Relaxed structures: TiSi

Films of TiSi with (010) faces were cut to different thicknesses. Each has the bulk's composition, and bare surfaces. The in-plane lattice was held at the bulk's, and all atoms relaxed.

The (010) surface of TiSi (Cmmm), 12.4 Å film, relaxed in PBEsol (VASP):
12
Lattice="3.6146 0 0 0 3.7852 0 0 0 23.315" pbc="T T F"
Ti 1.807 0 6.439
Si 0 1.893 6.563
Ti 0 0 8.508
Si 1.807 1.893 8.499
Ti 1.807 0 10.596
Si 0 1.893 10.657
Ti 0 0 12.719
Si 1.807 1.893 12.658
Ti 1.807 0 14.807
Si 0 1.893 14.816
Si 1.807 1.893 16.752
Ti 0 0 16.876
